Relaxed structures: Ti2PtNiGe2

In Ti2PtNiGe2, one Ge atom in 8 was replaced by Si, As or Bi. All runs used one cell of 24 atoms, in which the atoms and the lattice relaxed.

Si substituting for Ge in Ti2PtNiGe2 (P-4m2), 1 in 8, relaxed in r2SCAN:
24
Lattice="0 8.127 0 -8.1327 0 0 4.0663 4.0635 5.8494" pbc="T T T"
Ni -8.103 8.127 0.021
Ni -4.096 8.127 0.021
Ti -4.067 2.026 1.371
Ti 0.001 2.026 1.371
Ge -6.1 4.063 1.384
Ge -2.033 4.063 1.383
Ti -4.067 6.101 1.371
Ti 0.001 6.101 1.371
Si -6.1 8.127 1.404
Ge -2.033 8.127 1.381
Pt -6.1 6.126 2.899
Pt -2.033 6.096 2.927
Pt -6.1 10.128 2.899
Pt -2.033 10.158 2.927
Ti -2.033 4.063 4.492
Ti 2.033 4.063 4.473
Ge -4.069 6.093 4.463
Ge 0.003 6.093 4.463
Ti -2.033 8.127 4.478
Ti 2.033 8.127 4.475
Ge -4.069 10.161 4.463
Ge 0.003 10.161 4.463
Ni -4.065 8.127 5.847
Ni -0.001 8.127 5.847

Si substituting for Ge in Ti2PtNiGe2 (P-4m2), 1 in 8, relaxed in PBEsol:
24
Lattice="0 8.085 0 -8.091 0 0 4.0455 4.0425 5.8277" pbc="T T T"
Ni -8.063 8.085 0.02
Ni -4.074 8.085 0.02
Ti -4.046 2.016 1.365
Ti 0.001 2.016 1.365
Ge -6.068 4.042 1.377
Ge -2.023 4.042 1.375
Ti -4.046 6.069 1.365
Ti 0.001 6.069 1.365
Si -6.068 8.085 1.395
Ge -2.023 8.085 1.373
Pt -6.068 6.094 2.889
Pt -2.023 6.064 2.916
Pt -6.068 10.076 2.889
Pt -2.023 10.106 2.916
Ge -4.049 6.061 4.449
Ge 0.003 6.061 4.449
Ge -4.049 10.109 4.449
Ge 0.003 10.109 4.449
Ti -2.023 4.042 4.475
Ti 2.023 4.042 4.456
Ti -2.023 8.085 4.462
Ti 2.023 8.085 4.459
Ni -4.045 8.085 5.826
Ni -0.001 8.085 5.826

Si substituting for Ge in Ti2PtNiGe2 (P-4m2), 1 in 8, relaxed in HSE06:
24
Lattice="0 8.1088 0 -8.1156 0 0 4.0578 4.0544 5.8262" pbc="T T T"
Ni -8.088 8.109 0.019
Ni -4.086 8.109 0.019
Ti -4.059 2.021 1.365
Ti 0.001 2.021 1.365
Ge -6.087 4.054 1.384
Ge -2.029 4.054 1.383
Ti -4.059 6.088 1.365
Ti 0.001 6.088 1.365
Si -6.087 8.109 1.403
Ge -2.029 8.109 1.38
Pt -6.087 6.111 2.889
Pt -2.029 6.082 2.915
Pt -6.087 10.107 2.889
Pt -2.029 10.136 2.915
Ge -4.061 6.08 4.44
Ge 0.003 6.08 4.44
Ge -4.061 10.138 4.44
Ge 0.003 10.138 4.44
Ti -2.029 4.054 4.475
Ti 2.029 4.054 4.455
Ti -2.029 8.109 4.461
Ti 2.029 8.109 4.458
Ni -4.057 8.109 5.824
Ni -0.001 8.109 5.824

Si substituting for Ge in Ti2PtNiGe2 (P-4m2), 1 in 8, relaxed in HISS:
24
Lattice="0 8.0754 0 -8.0818 0 0 4.0409 4.0377 5.8025" pbc="T T T"
Ni -8.055 8.075 0.019
Ni -4.068 8.075 0.019
Ti -4.042 2.013 1.355
Ti 0.001 2.013 1.355
Ge -6.061 4.038 1.381
Ge -2.02 4.038 1.379
Ti -4.042 6.062 1.355
Ti 0.001 6.062 1.355
Si -6.061 8.075 1.4
Ge -2.02 8.075 1.377
Pt -6.061 6.084 2.878
Pt -2.02 6.057 2.903
Pt -6.061 10.066 2.878
Pt -2.02 10.094 2.903
Ti 2.02 4.038 4.442
Ge -4.044 6.054 4.42
Ge 0.003 6.054 4.42
Ti -2.02 8.075 4.447
Ti 2.02 8.075 4.444
Ge -4.044 10.096 4.42
Ge 0.003 10.096 4.42
Ti -2.02 4.038 4.46
Ni -4.04 8.075 5.801
Ni -0.001 8.075 5.801

As substituting for Ge in Ti2PtNiGe2 (P-4m2), 1 in 8, relaxed in r2SCAN:
24
Lattice="0 8.1345 0 -8.1351 0 0 4.0676 4.0672 5.8752" pbc="T T T"
Ni -4.063 4.067 0.006
Ni -0.004 4.067 0.006
Ni -8.127 8.135 0.003
Ni -4.076 8.135 0.003
Ti -4.059 2.047 1.376
Ti -0.009 2.047 1.376
Ge -6.101 4.067 1.373
Ge -2.034 4.067 1.383
Ti -4.059 6.088 1.376
Ti -0.009 6.088 1.376
As -6.101 8.135 1.356
Ge -2.034 8.135 1.383
Pt -2.034 2.037 2.935
Pt 2.034 2.036 2.941
Pt -2.034 6.098 2.935
Pt 2.034 6.099 2.941
Ti -2.034 4.067 4.479
Ti 2.034 4.067 4.498
Ge -4.063 6.106 4.497
Ge -0.004 6.106 4.497
Ti -2.034 8.135 4.498
Ti 2.034 8.135 4.52
Ge -4.063 10.163 4.497
Ge -0.004 10.163 4.497

As substituting for Ge in Ti2PtNiGe2 (P-4m2), 1 in 8, relaxed in PBEsol:
24
Lattice="0 8.089 0 -8.0899 0 0 4.0449 4.0445 5.8548" pbc="T T T"
Ni -4.042 4.045 0.006
Ni -0.003 4.045 0.006
Ni -8.08 8.089 0.004
Ni -4.055 8.089 0.004
Ti -4.037 2.034 1.37
Ti -0.008 2.034 1.37
Ge -6.067 4.044 1.368
Ge -2.022 4.044 1.375
Ti -4.037 6.055 1.37
Ti -0.008 6.055 1.37
As -6.067 8.089 1.351
Ge -2.022 8.089 1.374
Pt -2.022 2.025 2.925
Pt -2.022 6.064 2.925
Pt 2.022 6.068 2.929
Pt 2.022 10.11 2.929
Ti -2.022 4.044 4.466
Ti 2.022 4.045 4.484
Ge -4.042 6.071 4.483
Ge -0.003 6.071 4.483
Ti -2.022 8.089 4.484
Ti 2.022 8.089 4.504
Ge -4.042 10.107 4.483
Ge -0.003 10.107 4.483

Bi substituting for Ge in Ti2PtNiGe2 (P-4m2), 1 in 8, relaxed in r2SCAN:
24
Lattice="0 8.2287 0 -8.1998 0 0 4.0999 4.1144 5.9201" pbc="T T T"
Ni -4.092 4.114 0.003
Ni -0.008 4.114 0.003
Ti -4.061 2.112 1.391
Ti -0.039 2.112 1.391
Ge -6.15 4.114 1.388
Ge -2.05 4.114 1.392
Ti -4.061 6.117 1.391
Ti -0.039 6.117 1.391
Bi -6.15 8.229 1.38
Ge -2.05 8.229 1.397
Pt -2.05 2.058 2.956
Pt 2.05 2.132 3.019
Pt 2.05 6.097 3.019
Pt -2.05 6.171 2.956
Ti -2.05 4.114 4.436
Ti 2.05 4.114 4.545
Ge -4.094 6.175 4.538
Ge -0.005 6.175 4.538
Ti -2.05 8.229 4.522
Ge -4.094 10.283 4.538
Ge -0.005 10.283 4.538
Ti 2.05 8.229 4.568
Ni 0.071 4.114 5.872
Ni 4.029 4.114 5.872

Bi substituting for Ge in Ti2PtNiGe2 (P-4m2), 1 in 8, relaxed in PBEsol:
24
Lattice="0 8.1833 0 -8.1535 0 0 4.0768 4.0917 5.8978" pbc="T T T"
Ni -4.069 4.092 0.001
Ni -0.007 4.092 0.001
Ti -4.04 2.099 1.384
Ti -0.037 2.099 1.384
Ge -6.115 4.092 1.378
Ge -2.038 4.092 1.384
Ti -4.04 6.085 1.384
Ti -0.037 6.085 1.384
Bi -6.115 8.183 1.376
Ge -2.038 8.183 1.392
Pt -2.038 2.046 2.944
Pt -2.038 6.137 2.944
Pt 2.038 2.122 3.008
Pt 2.038 6.061 3.008
Ti -2.038 4.092 4.424
Ti 2.038 4.092 4.53
Ge -4.07 6.142 4.523
Ge -0.007 6.142 4.523
Ti -2.038 8.183 4.506
Ti 2.038 8.183 4.548
Ge -4.07 10.225 4.523
Ge -0.007 10.225 4.523
Ni 0.07 4.092 5.85
Ni 4.007 4.092 5.85
